Trigonal Zn6GaBi from first principles

Zn6GaBi was built from Cd6GaBi (R-3m; itself made from Li3Ge by substitution) by replacing Cd by Zn.

Method
We optimised the atoms and lattice with plane-wave PBE in GPAW, keeping the symmetry. For comparison we relaxed it with the machine-learned potential PET-OMat-S.

Computing times, on virtual CPUs of a shared server
Method | k-points | One run
PBE (GPAW) | 9×9×9 | 5.8 min on 8 CPUs
PET-OMat-S | n/a | under 1 s on 1 CPU
One run is the wall time to compute the 8-atom cell from scratch, at fixed geometry with those k-points, plus any analysis of its bands, orbitals and charges, which differs between methods.

A machine-learned potential finds that this structure, once disturbed, distorts and gains at least 39 meV per atom. The density of states is a broadened average over interpolated bands, and can be 20% or more from the value at the Fermi level itself.

Properties
Property | PBE | PET-OMat-S
Formation energy (eV/atom) | 0.121 | 0.120
Volume per atom (Å³) | 18.60 | 18.90
Density of states at E_F (states/eV per atom) | 0.33 | n/a

It has no band gap in PBE.

Stability
At 0 K, PET-OMat-S finds almost no stiffness against one strain. In PBE it is unstable against its elements.

Structure
The crystal is trigonal (R-3m). Its primitive cell in fractional coordinates:
a, b, c = 4.325, 4.325, 9.517 Å; α, β, γ = 103.14°, 90°, 120°
Ga 0.5 0 0.5
Zn 0.6044 0.2087 0.8131
Zn 0.8774 0.7549 0.6323
Zn 0.2395 0.4789 0.7184
Zn 0.1226 0.2451 0.3677
Zn 0.3956 0.7913 0.1869
Zn 0.7605 0.5211 0.2816
Bi 0 0 0